Relaxed structures: Ca2Sb2O7

In Ca2Sb2O7, every Ca atom was replaced by Zn, Cd, Ba or Pb. Each began in the structure of Ca2Sb2O7, and the atoms and the lattice relaxed within its symmetry.

Ca2Sb2O7 (C2/m), relaxed in PBEsol (our DFT code):
{"group": "C2/m", "cell": {"a": 6.706, "b": 9.929, "c": 5.414, "beta": 100.88}, "sites": [["Ca", "4g", 0, 0.3067, 0], ["O", "2c", 0, 0, 0.5], ["O", "4i", 0.0674, 0.5, 0.287], ["O", "8j", 0.2294, 0.1622, 0.2047], ["Sb", "4i", 0.2442, 0.5, 0.6147]]}

Ca2Sb2O7 (C2/m), relaxed in LDA (VASP):
{"group": "C2/m", "cell": {"a": 6.647, "b": 9.808, "c": 5.369, "beta": 100.88}, "sites": [["Ca", "4g", 0, 0.3073, 0], ["O", "2c", 0, 0, 0.5], ["O", "4i", 0.0644, 0.5, 0.2851], ["O", "8j", 0.2295, 0.1647, 0.2044], ["Sb", "4i", 0.2432, 0.5, 0.6152]]}

Ca2Sb2O7 (C2/m), relaxed in SOGGA (VASP):
{"group": "C2/m", "cell": {"a": 6.678, "b": 9.983, "c": 5.424, "beta": 100.85}, "sites": [["Ca", "4g", 0, 0.3067, 0], ["O", "2c", 0, 0, 0.5], ["O", "4i", 0.0654, 0.5, 0.2871], ["O", "8j", 0.2289, 0.1624, 0.2046], ["Sb", "4i", 0.243, 0.5, 0.616]]}

Ca2Sb2O7 (C2/m), relaxed in HSE06 (our DFT code):
{"group": "C2/m", "cell": {"a": 6.691, "b": 9.945, "c": 5.442, "beta": 100.91}, "sites": [["Ca", "4g", 0, 0.3071, 0], ["O", "2c", 0, 0, 0.5], ["O", "4i", 0.0692, 0.5, 0.292], ["O", "8j", 0.2287, 0.1598, 0.2065], ["Sb", "4i", 0.2453, 0.5, 0.6132]]}

Zn2Sb2O7 (C2/m), relaxed in PBEsol (our DFT code):
{"group": "C2/m", "cell": {"a": 6.223, "b": 9.605, "c": 5.289, "beta": 93.3}, "sites": [["O", "2c", 0, 0, 0.5], ["O", "4i", 0.0914, 0.5, 0.286], ["O", "8j", 0.2444, 0.1711, 0.1867], ["Sb", "4i", 0.2231, 0.5, 0.6322], ["Zn", "4g", 0, 0.27, 0]]}

Zn2Sb2O7 (C2/m), relaxed in HSE06 (our DFT code):
{"group": "C2/m", "cell": {"a": 6.181, "b": 9.658, "c": 5.349, "beta": 92.89}, "sites": [["O", "2c", 0, 0, 0.5], ["O", "4i", 0.0929, 0.5, 0.2947], ["O", "8j", 0.2444, 0.1666, 0.1845], ["Sb", "4i", 0.2226, 0.5, 0.6324], ["Zn", "4g", 0, 0.2666, 0]]}

Cd2Sb2O7 (C2/m), relaxed in PBEsol (our DFT code):
{"group": "C2/m", "cell": {"a": 6.618, "b": 9.725, "c": 5.391, "beta": 97.98}, "sites": [["Cd", "4g", 0, 0.3001, 0], ["O", "2c", 0, 0, 0.5], ["O", "4i", 0.0711, 0.5, 0.2855], ["O", "8j", 0.2372, 0.168, 0.2085], ["Sb", "4i", 0.2371, 0.5, 0.6141]]}

Cd2Sb2O7 (C2/m), relaxed in r2SCAN (our DFT code):
{"group": "C2/m", "cell": {"a": 6.625, "b": 9.71, "c": 5.395, "beta": 98.48}, "sites": [["Cd", "4g", 0, 0.3015, 0], ["O", "2c", 0, 0, 0.5], ["O", "4i", 0.0705, 0.5, 0.2874], ["O", "8j", 0.2359, 0.1667, 0.2098], ["Sb", "4i", 0.2388, 0.5, 0.6124]]}

Cd2Sb2O7 (C2/m), relaxed in HSE06 (our DFT code):
{"group": "C2/m", "cell": {"a": 6.569, "b": 9.826, "c": 5.42, "beta": 98.13}, "sites": [["Cd", "4g", 0, 0.2996, 0], ["O", "2c", 0, 0, 0.5], ["O", "4i", 0.0722, 0.5, 0.292], ["O", "8j", 0.2354, 0.1632, 0.2059], ["Sb", "4i", 0.2377, 0.5, 0.6149]]}

Cd2Sb2O7 (C2/m), relaxed in LDA (SIESTA) (doubtful: it relaxed to a cell whose proportions differ from the given one's by over 8%):
{"group": "C2/m", "cell": {"a": 6.791, "b": 9.074, "c": 5.347, "beta": 97.04}, "sites": [["Cd", "4g", 0, 0.292, 0], ["O", "2c", 0, 0, 0.5], ["O", "4i", 0.0658, 0.5, 0.2751], ["O", "8j", 0.2465, 0.1832, 0.2261], ["Sb", "4i", 0.2346, 0.5, 0.5991]]}

Ba2Sb2O7 (C2/m), unstable to distortion according to a learned potential, relaxed in PBEsol (our DFT code):
{"group": "C2/m", "cell": {"a": 6.943, "b": 11.232, "c": 5.748, "beta": 103.46}, "sites": [["Ba", "4g", 0, 0.3106, 0], ["O", "2c", 0, 0, 0.5], ["O", "4i", 0.0683, 0.5, 0.3019], ["O", "8j", 0.2193, 0.1439, 0.2214], ["Sb", "4i", 0.2475, 0, 0.3918]]}

Ba2Sb2O7 (C2/m), unstable to distortion according to a learned potential, relaxed in LDA (SIESTA):
{"group": "C2/m", "cell": {"a": 6.884, "b": 11.373, "c": 5.637, "beta": 104.35}, "sites": [["Ba", "4g", 0, 0.3113, 0], ["O", "2c", 0, 0, 0.5], ["O", "4i", 0.0602, 0.5, 0.2951], ["O", "8j", 0.2169, 0.1456, 0.219], ["Sb", "4i", 0.2491, 0, 0.3856]]}

Pb2Sb2O7 (C2/m), relaxed in LDA (VASP):
{"group": "C2/m", "cell": {"a": 6.655, "b": 10.395, "c": 5.788, "beta": 102.0}, "sites": [["O", "2c", 0, 0, 0.5], ["O", "4i", 0.0614, 0.5, 0.3041], ["O", "8j", 0.2199, 0.1561, 0.2152], ["Pb", "4g", 0, 0.3096, 0], ["Sb", "4i", 0.2457, 0.5, 0.6129]]}

Pb2Sb2O7 (C2/m), relaxed in SOGGA (VASP):
{"group": "C2/m", "cell": {"a": 6.675, "b": 10.505, "c": 5.853, "beta": 101.78}, "sites": [["O", "2c", 0, 0, 0.5], ["O", "4i", 0.0623, 0.5, 0.3058], ["O", "8j", 0.2194, 0.1551, 0.2164], ["Pb", "4g", 0, 0.3075, 0], ["Sb", "4i", 0.2448, 0.5, 0.6128]]}

Pb2Sb2O7 (C2/m), relaxed in r2SCAN (our DFT code):
{"group": "C2/m", "cell": {"a": 6.694, "b": 10.531, "c": 5.863, "beta": 102.16}, "sites": [["O", "2c", 0, 0, 0.5], ["O", "4i", 0.0644, 0.5, 0.3089], ["O", "8j", 0.218, 0.1527, 0.218], ["Pb", "4g", 0, 0.3075, 0], ["Sb", "4i", 0.2469, 0.5, 0.6111]]}

Pb2Sb2O7 (C2/m), relaxed in HSE06 (our DFT code):
{"group": "C2/m", "cell": {"a": 6.69, "b": 10.532, "c": 5.87, "beta": 102.01}, "sites": [["O", "2c", 0, 0, 0.5], ["O", "4i", 0.0658, 0.5, 0.311], ["O", "8j", 0.2182, 0.1514, 0.2178], ["Pb", "4g", 0, 0.3066, 0], ["Sb", "4i", 0.2469, 0.5, 0.6105]]}

Pb2Sb2O7 (C2/m), held on the lattice of Ca2Sb2O7, relaxed in PBEsol (our DFT code):
{"group": "C2/m", "cell": {"a": 6.706, "b": 9.929, "c": 5.414, "beta": 100.88}, "sites": [["O", "2c", 0, 0, 0.5], ["O", "4i", 0.0595, 0.5, 0.28], ["O", "8j", 0.2391, 0.1693, 0.2524], ["Pb", "4g", 0, 0.2984, 0], ["Sb", "4i", 0.2406, 0.5, 0.597]]}

Pb2Sb2O7 (C2/m), held on the lattice of Ca2Sb2O7, relaxed in r2SCAN (our DFT code):
{"group": "C2/m", "cell": {"a": 6.711, "b": 9.93, "c": 5.424, "beta": 100.95}, "sites": [["O", "2c", 0, 0, 0.5], ["O", "4i", 0.0601, 0.5, 0.2827], ["O", "8j", 0.2383, 0.1677, 0.2529], ["Pb", "4g", 0, 0.2983, 0], ["Sb", "4i", 0.2413, 0.5, 0.5956]]}

Pb2Sb2O7 (C2/m), held on the lattice of Ca2Sb2O7, relaxed in HSE06 (our DFT code):
{"group": "C2/m", "cell": {"a": 6.691, "b": 9.946, "c": 5.442, "beta": 100.92}, "sites": [["O", "2c", 0, 0, 0.5], ["O", "4i", 0.0612, 0.5, 0.2874], ["O", "8j", 0.2339, 0.1647, 0.2455], ["Pb", "4g", 0, 0.3004, 0], ["Sb", "4i", 0.2423, 0.5, 0.5971]]}

Pb2Sb2O7 (C2/m), held on the lattice of Ca2Sb2O7, relaxed in LDA (SIESTA):
{"group": "C2/m", "cell": {"a": 6.745, "b": 9.831, "c": 5.33, "beta": 100.95}, "sites": [["O", "2c", 0, 0, 0.5], ["O", "4i", 0.0566, 0.5, 0.2693], ["O", "8j", 0.2492, 0.1756, 0.2653], ["Pb", "4g", 0, 0.2944, 0], ["Sb", "4i", 0.2383, 0.5, 0.5947]]}
